Relaxed structures: RuGa

In RuGa, every Ru atom was replaced by Co, Ni or Ir. Each began in the structure of RuGa, and the atoms and the lattice relaxed within its symmetry.

RuGa (Pm-3m), relaxed in LDA (Quantum ESPRESSO):
{"group": "Pm-3m", "cell": {"a": 2.966}, "sites": [["Ga", "1a", 0, 0, 0], ["Ru", "1b", 0.5, 0.5, 0.5]]}

IrGa (Pm-3m), relaxed in PBEsol (VASP):
{"group": "Pm-3m", "cell": {"a": 3.021}, "sites": [["Ga", "1a", 0, 0, 0], ["Ir", "1b", 0.5, 0.5, 0.5]]}

IrGa (Pm-3m), relaxed in LDA (Quantum ESPRESSO):
{"group": "Pm-3m", "cell": {"a": 2.998}, "sites": [["Ga", "1a", 0, 0, 0], ["Ir", "1b", 0.5, 0.5, 0.5]]}

CoGa (Pm-3m), held on the lattice of RuGa, spin-polarized, relaxed in PBEsol (VASP):
{"group": "Pm-3m", "cell": {"a": 2.991}, "sites": [["Co", "1b", 0.5, 0.5, 0.5], ["Ga", "1a", 0, 0, 0]]}

CoGa (Pm-3m), held on the lattice of RuGa, spin-polarized, relaxed in LDA (Quantum ESPRESSO):
{"group": "Pm-3m", "cell": {"a": 2.966}, "sites": [["Co", "1b", 0.5, 0.5, 0.5], ["Ga", "1a", 0, 0, 0]]}
